Monoclinic RuCo4Rh4 from first principles

RuCo4Rh4 was derived from RuRh8 (I4/mmm) by replacing 50% of the Rh by Co in an ordered pattern.

Method
PBEsol: plane-wave DFT (VASP), gave the structure
MACE-MPA-0: machine-learned potential, relaxed for itself
r2SCAN: meta-GGA DFT (VASP), at the PBEsol geometry

Computing times, on virtual CPUs of a shared Intel Xeon server
Method | k-points | One run
PBEsol (VASP) | 9×9×9 | 4.9 min on 16 CPUs
r2SCAN (VASP) | 9×9×9 | 19 min on 16 CPUs
TM (VASP) | 9×9×9 | 20 min on 16 CPUs
MACE-MPA-0 | n/a | under 1 s on 1 CPU
One run is the wall time to compute the 9-atom cell from scratch, at fixed geometry with those k-points, plus any analysis of its bands, orbitals and charges, which differs between methods.

The density of states is a broadened average over interpolated bands, and can be 20% or more from the value at the Fermi level itself. The spins were started parallel, and another order may lie lower.

Structure
The crystal is monoclinic (Cm). Its primitive cell in POSCAR format:
RuCo4Rh4
1.0
-3.8969 3.8709 1.8074
3.8969 -3.8709 1.8074
3.8999 3.8738 -1.8074
Ru Rh Co
1 4 4
Direct
0.0038 0.9976 0.0014
0.3363 0.3311 0.6674
0.3287 0.6648 0.9935
0.005 0.3349 0.3398
0.3306 0.0032 0.3339
0.6657 0.6638 0.3295
0.6627 0.3326 0.9953
0.0035 0.6677 0.6712
0.6637 0.0044 0.668

Properties
Property | PBEsol | MACE-MPA-0 | r2SCAN
Formation energy (eV/atom) | 0.091 | 0.094 | n/a
Spin moment per atom (μB) | 0.56 | n/a | 1.09
Volume per atom (Å³) | 12.13 | 12.97 | n/a
Bulk modulus (GPa) | n/a | 235 | n/a
Density of states within 0.4 eV of E_F (states/eV per atom) | 1.48 | n/a | 1.19

It has no band gap in PBEsol, and the states at the Fermi level are mainly Co d and Rh d.

Stability
At 0 K, MACE-MPA-0 finds no imaginary vibration in a supercell of 72 atoms. In PBEsol it is unstable against its elements.